Relaxed structures: Si

Hydrostatic pressure was applied to Si. The atoms and the lattice relaxed at each pressure.

Si (Ia-3), relaxed in TPSS (VASP):
{"group": "Ia-3", "cell": {"a": 6.628}, "sites": [["Si", "16c", 0.1485, 0.1485, 0.1485]]}

Si (Ia-3), relaxed in B3PW91 (VASP):
{"group": "Ia-3", "cell": {"a": 6.636}, "sites": [["Si", "16c", 0.1493, 0.1493, 0.1493]]}

Si (Ia-3), relaxed in WC (SIESTA):
{"group": "Ia-3", "cell": {"a": 6.647}, "sites": [["Si", "16c", 0.1481, 0.1481, 0.1481]]}

Si (Ia-3), at 1.5 GPa, relaxed in r2SCAN (VASP):
{"group": "Ia-3", "cell": {"a": 6.609}, "sites": [["Si", "16c", 0.149, 0.149, 0.149]]}

Si (Ia-3), at 1.5 GPa, relaxed in PBEsol (Quantum ESPRESSO):
{"group": "Ia-3", "cell": {"a": 6.568}, "sites": [["Si", "16c", 0.1475, 0.1475, 0.1475]]}

Si (Ia-3), at 1.5 GPa, relaxed in LDA (GPAW):
{"group": "Ia-3", "cell": {"a": 6.543}, "sites": [["Si", "16c", 0.1477, 0.1477, 0.1477]]}

Si (Ia-3), at 1.5 GPa, relaxed in MS0 (VASP):
{"group": "Ia-3", "cell": {"a": 6.599}, "sites": [["Si", "16c", 0.1491, 0.1491, 0.1491]]}

Si (Ia-3), at 1.5 GPa, relaxed in TPSS (VASP):
{"group": "Ia-3", "cell": {"a": 6.592}, "sites": [["Si", "16c", 0.148, 0.148, 0.148]]}

Si (Ia-3), at 1.5 GPa, relaxed in B3PW91 (VASP):
{"group": "Ia-3", "cell": {"a": 6.601}, "sites": [["Si", "16c", 0.149, 0.149, 0.149]]}

Si (Ia-3), at 1.5 GPa, relaxed in HSE06 (VASP):
{"group": "Ia-3", "cell": {"a": 6.583}, "sites": [["Si", "16c", 0.1487, 0.1487, 0.1487]]}

Si (Ia-3), at 1.5 GPa, relaxed in WC (SIESTA):
{"group": "Ia-3", "cell": {"a": 6.612}, "sites": [["Si", "16c", 0.1478, 0.1478, 0.1478]]}

Si (Ia-3), at 3 GPa, relaxed in r2SCAN (VASP):
{"group": "Ia-3", "cell": {"a": 6.577}, "sites": [["Si", "16c", 0.1486, 0.1486, 0.1486]]}

Si (Ia-3), at 3 GPa, relaxed in PBEsol (Quantum ESPRESSO):
{"group": "Ia-3", "cell": {"a": 6.535}, "sites": [["Si", "16c", 0.1472, 0.1472, 0.1472]]}

Si (Ia-3), at 3 GPa, relaxed in LDA (GPAW):
{"group": "Ia-3", "cell": {"a": 6.512}, "sites": [["Si", "16c", 0.1473, 0.1473, 0.1473]]}

Si (Ia-3), at 3 GPa, relaxed in MS0 (VASP):
{"group": "Ia-3", "cell": {"a": 6.568}, "sites": [["Si", "16c", 0.1488, 0.1488, 0.1488]]}

Si (Ia-3), at 3 GPa, relaxed in TPSS (VASP):
{"group": "Ia-3", "cell": {"a": 6.559}, "sites": [["Si", "16c", 0.1477, 0.1477, 0.1477]]}

Si (Ia-3), at 3 GPa, relaxed in B3PW91 (VASP):
{"group": "Ia-3", "cell": {"a": 6.569}, "sites": [["Si", "16c", 0.1487, 0.1487, 0.1487]]}

Si (Ia-3), at 3 GPa, relaxed in HSE06 (VASP):
{"group": "Ia-3", "cell": {"a": 6.551}, "sites": [["Si", "16c", 0.1483, 0.1483, 0.1483]]}

Si (Ia-3), at 3 GPa, relaxed in WC (SIESTA):
{"group": "Ia-3", "cell": {"a": 6.579}, "sites": [["Si", "16c", 0.1475, 0.1475, 0.1475]]}

Si (Ia-3), at 4.5 GPa, relaxed in r2SCAN (VASP):
{"group": "Ia-3", "cell": {"a": 6.546}, "sites": [["Si", "16c", 0.1483, 0.1483, 0.1483]]}

Si (Ia-3), at 4.5 GPa, relaxed in PBEsol (Quantum ESPRESSO):
{"group": "Ia-3", "cell": {"a": 6.505}, "sites": [["Si", "16c", 0.1468, 0.1468, 0.1468]]}

Si (Ia-3), at 4.5 GPa, relaxed in LDA (GPAW):
{"group": "Ia-3", "cell": {"a": 6.483}, "sites": [["Si", "16c", 0.147, 0.147, 0.147]]}

Si (Ia-3), at 4.5 GPa, relaxed in MS0 (VASP):
{"group": "Ia-3", "cell": {"a": 6.538}, "sites": [["Si", "16c", 0.1485, 0.1485, 0.1485]]}

Si (Ia-3), at 4.5 GPa, relaxed in TPSS (VASP):
{"group": "Ia-3", "cell": {"a": 6.528}, "sites": [["Si", "16c", 0.1474, 0.1474, 0.1474]]}

Si (Ia-3), at 4.5 GPa, relaxed in B3PW91 (VASP):
{"group": "Ia-3", "cell": {"a": 6.538}, "sites": [["Si", "16c", 0.1483, 0.1483, 0.1483]]}

Si (Ia-3), at 4.5 GPa, relaxed in HSE06 (VASP):
{"group": "Ia-3", "cell": {"a": 6.521}, "sites": [["Si", "16c", 0.1479, 0.1479, 0.1479]]}

Si (Ia-3), at 4.5 GPa, relaxed in WC (SIESTA):
{"group": "Ia-3", "cell": {"a": 6.548}, "sites": [["Si", "16c", 0.1471, 0.1471, 0.1471]]}
